Triclinic GaPS2Se2 from first principles

This crystal was modelled from AlPS2Se2 (P1) by replacing Al by Ga.

The geometry is from r2SCAN (VASP, 450 eV cutoff). Single-point runs followed with the hybrid HSE06 (VASP). Values from PBEsol (VASP) follow a separate relaxation.

Computing times, on virtual CPUs of a shared Intel Xeon server
Method | k-points | One run
r2SCAN (VASP) | 6×6×6 | 4.5 min on 1 CPU
PBEsol (VASP) | 6×6×6 | 2.5 min on 1 CPU
mBJ (VASP) | 6×6×6 | 5.6 min on 1 CPU
rMGGAC (VASP) | 6×6×6 | 6.5 min on 2 CPUs
MN12-SX (VASP) | 3×3×3 | 2.8 min on 4 CPUs
HSE06 (VASP) | 3×3×3 | 2.5 min on 4 CPUs
One run is the wall time to compute the 6-atom cell from scratch, at fixed geometry with those k-points, plus any analysis of its bands, orbitals and charges, which differs between methods.

The formation energy's elemental references include orthorhombic P and the S8 molecule. The thermal expansion is from quasi-harmonic theory to first order, for the perfect crystal. Against 74 measured crystals, r2SCAN's mean coefficient was typically 10% off, and one time in ten 30% or more. PBEsol's was no worse, at 9% and 21%. The phonons were computed in supercells, with k-meshes of their own.

Triclinic, P1 (No. 1), with a = 5.733 Å, b = 5.739 Å, c = 5.967 Å, α = 117.3°, β = 117.5°, γ = 90.4°
Ga (0.000, 0.001, 0.000)
P (0.236, 0.757, 0.500)
S (0.140, 0.654, 0.739), (0.906, 0.855, 0.259)
Se (0.357, 0.412, 0.249), (0.591, 0.115, 0.751)

Property | r2SCAN | HSE06 | PBEsol
Band gap (eV) | 2.22 | 2.89 | 1.61
Formation energy (eV/atom) | −0.445 | n/a | −0.345
Volume per atom (Å³) | 24.77 | n/a | 23.72
Mean linear thermal expansion coefficient at 300 K (10⁻⁶/K) | 12.4 | n/a | 14.1

In r2SCAN the gap is indirect; the valence edge is mainly Se p; the conduction edge is mainly P s, Se p and S p.

At 0 K, r2SCAN finds no imaginary vibration at the zone centre.